Computed properties of Cu3GaTe4 (I-42m)

Cu3GaTe4 was modelled from Ag3GaTe4 (I-42m) by replacing Ag by Cu.

We optimised the atoms and lattice with plane-wave r2SCAN in our DFT code, keeping the symmetry. For comparison we relaxed it with the hybrid HSE06 (our DFT code), PBEsol (our DFT code) and the machine-learned potential PET-OMat-S.

Computing times, on virtual CPUs of a shared AMD EPYC server
Method | k-points | One run
r2SCAN (our DFT code) | 8×8×8 | 2.1 min on 1 CPU
PBEsol (our DFT code) | 8×8×8 | 92 s on 1 CPU
MS1 (VASP) | 8×8×8 | not given
HSE06 (our DFT code) | 7×7×7 | 70 s on 12 CPUs
PET-OMat-S | n/a | under 1 s on 1 CPU
One run is the wall time to compute the 8-atom cell from scratch, at fixed geometry with those k-points, plus any analysis of its bands, orbitals and charges, which differs between methods.

HSE06 tends to make a metal's bands too wide and its moments too large, so a GGA is often nearer to measurement. The density of states is a broadened average over interpolated bands, and can be 20% or more from the value at the Fermi level itself.

{"space_group": "I-42m (No. 121)", "abc_angstrom": [5.91, 5.91, 11.93], "angles": [90, 90, 90], "sites": [["Ga", "2b", 0, 0, 0.5], ["Cu", "2a", 0, 0, 0], ["Cu", "4d", 0, 0.5, 0.25], ["Te", "8i", 0.243, 0.243, 0.1282]]}

Property | r2SCAN | HSE06 | PBEsol | PET-OMat-S
Formation energy (eV/atom) | −0.216 | −0.233 | −0.123 | −0.176
Volume per atom (Å³) | 26.05 | 26.31 | 25.40 | 26.67
Bulk modulus (GPa) | 58 | n/a | 61 | 51
Density of states at E_F (states/eV per atom) | 0.60 | 0.52 | 0.58 | n/a
Shear modulus (GPa) | 15 | n/a | 13 | 9
Debye temperature from elasticity (K) | 175 | n/a | 166 | 135
Highest phonon at Γ (cm⁻¹) | n/a | n/a | 199 | 184

It has no band gap in r2SCAN, and the states at the Fermi level are mainly Te p and Cu d. It has none in HSE06 either.

At 0 K, PBEsol finds no imaginary vibration at the zone centre.